Relaxed structures: AuAl2

Biaxial strain was applied to AuAl2 in the (001) plane. Positive strain is tensile. The atoms and the rest of the lattice relaxed, so that the only stress is the imposed one.

AuAl2 (Fm-3m), -1.2% biaxial strain in the (001) plane, relaxed in r2SCAN (our DFT code):
{"group": "I4/mmm", "cell": {"a": 4.199, "c": 6.105}, "sites": [["Al", "4d", 0, 0.5, 0.25], ["Au", "2a", 0, 0, 0]]}

AuAl2 (Fm-3m), -1.2% biaxial strain in the (001) plane, relaxed in PBEsol (our DFT code):
{"group": "I4/mmm", "cell": {"a": 4.194, "c": 6.102}, "sites": [["Al", "4d", 0, 0.5, 0.25], ["Au", "2a", 0, 0, 0]]}

AuAl2 (Fm-3m), -1.2% biaxial strain in the (001) plane, relaxed in r2SCAN-L (VASP):
{"group": "I4/mmm", "cell": {"a": 4.205, "c": 6.122}, "sites": [["Al", "4d", 0, 0.5, 0.25], ["Au", "2a", 0, 0, 0]]}

AuAl2 (Fm-3m), -1.2% biaxial strain in the (001) plane, relaxed in HSE06 (our DFT code):
{"group": "I4/mmm", "cell": {"a": 4.203, "c": 6.126}, "sites": [["Al", "4d", 0, 0.5, 0.25], ["Au", "2a", 0, 0, 0]]}

AuAl2 (Fm-3m), +1.2% biaxial strain in the (001) plane, relaxed in r2SCAN (our DFT code):
{"group": "I4/mmm", "cell": {"a": 4.301, "c": 5.923}, "sites": [["Al", "4d", 0, 0.5, 0.25], ["Au", "2a", 0, 0, 0]]}

AuAl2 (Fm-3m), +1.2% biaxial strain in the (001) plane, relaxed in PBEsol (our DFT code):
{"group": "I4/mmm", "cell": {"a": 4.296, "c": 5.914}, "sites": [["Al", "4d", 0, 0.5, 0.25], ["Au", "2a", 0, 0, 0]]}

AuAl2 (Fm-3m), +1.2% biaxial strain in the (001) plane, relaxed in r2SCAN-L (VASP):
{"group": "I4/mmm", "cell": {"a": 4.307, "c": 5.927}, "sites": [["Al", "4d", 0, 0.5, 0.25], ["Au", "2a", 0, 0, 0]]}

AuAl2 (Fm-3m), +1.2% biaxial strain in the (001) plane, relaxed in HSE06 (our DFT code):
{"group": "I4/mmm", "cell": {"a": 4.306, "c": 5.916}, "sites": [["Al", "4d", 0, 0.5, 0.25], ["Au", "2a", 0, 0, 0]]}

AuAl2 (Fm-3m), +2.4% biaxial strain in the (001) plane, relaxed in r2SCAN (our DFT code):
{"group": "I4/mmm", "cell": {"a": 4.352, "c": 5.844}, "sites": [["Al", "4d", 0, 0.5, 0.25], ["Au", "2a", 0, 0, 0]]}

AuAl2 (Fm-3m), +2.4% biaxial strain in the (001) plane, relaxed in PBEsol (our DFT code):
{"group": "I4/mmm", "cell": {"a": 4.347, "c": 5.835}, "sites": [["Al", "4d", 0, 0.5, 0.25], ["Au", "2a", 0, 0, 0]]}

AuAl2 (Fm-3m), +2.4% biaxial strain in the (001) plane, relaxed in LDA (GPAW):
{"group": "I4/mmm", "cell": {"a": 4.316, "c": 5.795}, "sites": [["Al", "4d", 0, 0.5, 0.25], ["Au", "2a", 0, 0, 0]]}

AuAl2 (Fm-3m), +2.4% biaxial strain in the (001) plane, relaxed in r2SCAN-L (VASP):
{"group": "I4/mmm", "cell": {"a": 4.358, "c": 5.845}, "sites": [["Al", "4d", 0, 0.5, 0.25], ["Au", "2a", 0, 0, 0]]}

AuAl2 (Fm-3m), +2.4% biaxial strain in the (001) plane, relaxed in HSE06 (our DFT code):
{"group": "I4/mmm", "cell": {"a": 4.357, "c": 5.844}, "sites": [["Al", "4d", 0, 0.5, 0.25], ["Au", "2a", 0, 0, 0]]}

AuAl2 (Fm-3m), +2.4% biaxial strain in the (001) plane, other dimensions held, relaxed in r2SCAN (our DFT code):
{"group": "I4/mmm", "cell": {"a": 4.352, "c": 6.01}, "sites": [["Al", "4d", 0, 0.5, 0.25], ["Au", "2a", 0, 0, 0]]}

AuAl2 (Fm-3m), +2.4% biaxial strain in the (001) plane, other dimensions held, relaxed in PBEsol (our DFT code):
{"group": "I4/mmm", "cell": {"a": 4.347, "c": 6.003}, "sites": [["Al", "4d", 0, 0.5, 0.25], ["Au", "2a", 0, 0, 0]]}

AuAl2 (Fm-3m), +2.4% biaxial strain in the (001) plane, other dimensions held, relaxed in r2SCAN-L (VASP):
{"group": "I4/mmm", "cell": {"a": 4.358, "c": 6.019}, "sites": [["Al", "4d", 0, 0.5, 0.25], ["Au", "2a", 0, 0, 0]]}

AuAl2 (Fm-3m), +2.4% biaxial strain in the (001) plane, other dimensions held, relaxed in HSE06 (our DFT code):
{"group": "I4/mmm", "cell": {"a": 4.357, "c": 6.017}, "sites": [["Al", "4d", 0, 0.5, 0.25], ["Au", "2a", 0, 0, 0]]}
